Relaxed structures: Mg4LaAl3

Biaxial strain was applied to Mg4LaAl3 in the (100) plane. Positive strain is tensile. Indices refer to the conventional cell of the ordered crystal (P4/mmm). The atoms and the rest of the lattice relaxed, so that the only stress is the imposed one.

Mg4LaAl3 (P4/mmm), relaxed in LDA (VASP):
{"group": "P4/mmm", "cell": {"a": 4.515, "c": 9.02}, "sites": [["Al", "1b", 0, 0, 0.5], ["Al", "2h", 0.5, 0.5, 0.1358], ["La", "1a", 0, 0, 0], ["Mg", "4i", 0, 0.5, 0.32]]}

Mg4LaAl3 (P4/mmm), -1% biaxial strain in the (100) plane, relaxed in r2SCAN (our DFT code):
{"group": "Pmmm", "cell": {"a": 4.553, "b": 4.63, "c": 9.032}, "sites": [["Al", "1c", 0, 0, 0.5], ["Al", "2t", 0.5, 0.5, 0.1367], ["La", "1a", 0, 0, 0], ["Mg", "2r", 0, 0.5, 0.323], ["Mg", "2s", 0.5, 0, 0.3201]]}

Mg4LaAl3 (P4/mmm), -1% biaxial strain in the (100) plane, relaxed in PBEsol (our DFT code):
{"group": "Pmmm", "cell": {"a": 4.51, "b": 4.594, "c": 9.021}, "sites": [["Al", "1c", 0, 0, 0.5], ["Al", "2t", 0.5, 0.5, 0.1362], ["La", "1a", 0, 0, 0], ["Mg", "2r", 0, 0.5, 0.3221], ["Mg", "2s", 0.5, 0, 0.3185]]}

Mg4LaAl3 (P4/mmm), -1% biaxial strain in the (100) plane, relaxed in TM (VASP):
{"group": "Pmmm", "cell": {"a": 4.499, "b": 4.583, "c": 8.962}, "sites": [["Al", "1c", 0, 0, 0.5], ["Al", "2t", 0.5, 0.5, 0.1371], ["La", "1a", 0, 0, 0], ["Mg", "2r", 0, 0.5, 0.3231], ["Mg", "2s", 0.5, 0, 0.3195]]}

Mg4LaAl3 (P4/mmm), -1% biaxial strain in the (100) plane, relaxed in HSE06 (our DFT code):
{"group": "Pmmm", "cell": {"a": 4.547, "b": 4.636, "c": 9.044}, "sites": [["Al", "1c", 0, 0, 0.5], ["Al", "2t", 0.5, 0.5, 0.1363], ["La", "1a", 0, 0, 0], ["Mg", "2r", 0, 0.5, 0.3231], ["Mg", "2s", 0.5, 0, 0.3191]]}

Mg4LaAl3 (P4/mmm), -2% biaxial strain in the (100) plane, relaxed in r2SCAN (our DFT code):
{"group": "Pmmm", "cell": {"a": 4.507, "b": 4.659, "c": 8.941}, "sites": [["Al", "1c", 0, 0, 0.5], ["Al", "2t", 0.5, 0.5, 0.1374], ["La", "1a", 0, 0, 0], ["Mg", "2r", 0, 0.5, 0.3246], ["Mg", "2s", 0.5, 0, 0.319]]}

Mg4LaAl3 (P4/mmm), -2% biaxial strain in the (100) plane, relaxed in PBEsol (our DFT code):
{"group": "Pmmm", "cell": {"a": 4.464, "b": 4.627, "c": 8.93}, "sites": [["Al", "1c", 0, 0, 0.5], ["Al", "2t", 0.5, 0.5, 0.137], ["La", "1a", 0, 0, 0], ["Mg", "2r", 0, 0.5, 0.324], ["Mg", "2s", 0.5, 0, 0.3172]]}

Mg4LaAl3 (P4/mmm), -2% biaxial strain in the (100) plane, relaxed in HSE06 (our DFT code):
{"group": "Pmmm", "cell": {"a": 4.502, "b": 4.671, "c": 8.953}, "sites": [["Al", "1c", 0, 0, 0.5], ["Al", "2t", 0.5, 0.5, 0.1371], ["La", "1a", 0, 0, 0], ["Mg", "2r", 0, 0.5, 0.3255], ["Mg", "2s", 0.5, 0, 0.318]]}

Mg4LaAl3 (P4/mmm), -3% biaxial strain in the (100) plane, relaxed in r2SCAN (our DFT code):
{"group": "Pmmm", "cell": {"a": 4.461, "b": 4.69, "c": 8.85}, "sites": [["Al", "1c", 0, 0, 0.5], ["Al", "2t", 0.5, 0.5, 0.1382], ["La", "1a", 0, 0, 0], ["Mg", "2r", 0, 0.5, 0.3264], ["Mg", "2s", 0.5, 0, 0.3178]]}

Mg4LaAl3 (P4/mmm), -3% biaxial strain in the (100) plane, relaxed in PBEsol (our DFT code):
{"group": "Pmmm", "cell": {"a": 4.419, "b": 4.659, "c": 8.839}, "sites": [["Al", "1c", 0, 0, 0.5], ["Al", "2t", 0.5, 0.5, 0.1378], ["La", "1a", 0, 0, 0], ["Mg", "2r", 0, 0.5, 0.3259], ["Mg", "2s", 0.5, 0, 0.3158]]}

Mg4LaAl3 (P4/mmm), -3% biaxial strain in the (100) plane, relaxed in LDA (VASP):
{"group": "Pmmm", "cell": {"a": 4.379, "b": 4.62, "c": 8.749}, "sites": [["Al", "1c", 0, 0, 0.5], ["Al", "2t", 0.5, 0.5, 0.1382], ["La", "1a", 0, 0, 0], ["Mg", "2r", 0, 0.5, 0.3259], ["Mg", "2s", 0.5, 0, 0.3156]]}

Mg4LaAl3 (P4/mmm), -3% biaxial strain in the (100) plane, relaxed in TM (VASP):
{"group": "Pmmm", "cell": {"a": 4.408, "b": 4.648, "c": 8.781}, "sites": [["Al", "1c", 0, 0, 0.5], ["Al", "2t", 0.5, 0.5, 0.1386], ["La", "1a", 0, 0, 0], ["Mg", "2r", 0, 0.5, 0.3268], ["Mg", "2s", 0.5, 0, 0.3169]]}

Mg4LaAl3 (P4/mmm), -3% biaxial strain in the (100) plane, relaxed in HSE06 (our DFT code):
{"group": "Pmmm", "cell": {"a": 4.456, "b": 4.699, "c": 8.862}, "sites": [["Al", "1c", 0, 0, 0.5], ["Al", "2t", 0.5, 0.5, 0.1379], ["La", "1a", 0, 0, 0], ["Mg", "2r", 0, 0.5, 0.3274], ["Mg", "2s", 0.5, 0, 0.3172]]}

Mg4LaAl3 (P4/mmm), -3% biaxial strain in the (100) plane, other dimensions held, relaxed in r2SCAN (our DFT code):
{"group": "Pmmm", "cell": {"a": 4.461, "b": 4.599, "c": 8.85}, "sites": [["Al", "1c", 0, 0, 0.5], ["Al", "2t", 0.5, 0.5, 0.1377], ["La", "1a", 0, 0, 0], ["Mg", "2r", 0, 0.5, 0.3247], ["Mg", "2s", 0.5, 0, 0.3193]]}

Mg4LaAl3 (P4/mmm), -3% biaxial strain in the (100) plane, other dimensions held, relaxed in PBEsol (our DFT code):
{"group": "Pmmm", "cell": {"a": 4.419, "b": 4.555, "c": 8.839}, "sites": [["Al", "1c", 0, 0, 0.5], ["Al", "2t", 0.5, 0.5, 0.1372], ["La", "1a", 0, 0, 0], ["Mg", "2r", 0, 0.5, 0.3239], ["Mg", "2s", 0.5, 0, 0.3178]]}

Mg4LaAl3 (P4/mmm), -3% biaxial strain in the (100) plane, other dimensions held, relaxed in TM (VASP):
{"group": "Pmmm", "cell": {"a": 4.408, "b": 4.544, "c": 8.781}, "sites": [["Al", "1c", 0, 0, 0.5], ["Al", "2t", 0.5, 0.5, 0.138], ["La", "1a", 0, 0, 0], ["Mg", "2r", 0, 0.5, 0.3248], ["Mg", "2s", 0.5, 0, 0.3188]]}

Mg4LaAl3 (P4/mmm), -3% biaxial strain in the (100) plane, other dimensions held, relaxed in HSE06 (our DFT code):
{"group": "Pmmm", "cell": {"a": 4.456, "b": 4.593, "c": 8.862}, "sites": [["Al", "1c", 0, 0, 0.5], ["Al", "2t", 0.5, 0.5, 0.1373], ["La", "1a", 0, 0, 0], ["Mg", "2r", 0, 0.5, 0.3251], ["Mg", "2s", 0.5, 0, 0.3186]]}
